Relaxed structures: PtFe

In PtFe, every Pt atom was replaced by Co, Cu or Pd. Each began in the structure of PtFe, and the atoms and the lattice relaxed within its symmetry.

CuFe (R-3m), spin-polarized, relaxed in PBEsol (VASP):
{"group": "R-3m", "cell": {"a": 2.473, "c": 12.654}, "sites": [["Cu", "3b", 0, 0, 0.5], ["Fe", "3a", 0, 0, 0]]}

CoFe (R-3m), held on the lattice of PtFe, spin-polarized, relaxed in PBEsol (VASP):
{"group": "R-3m", "cell": {"a": 2.687, "c": 12.966}, "sites": [["Co", "3b", 0, 0, 0.5], ["Fe", "3a", 0, 0, 0]]}
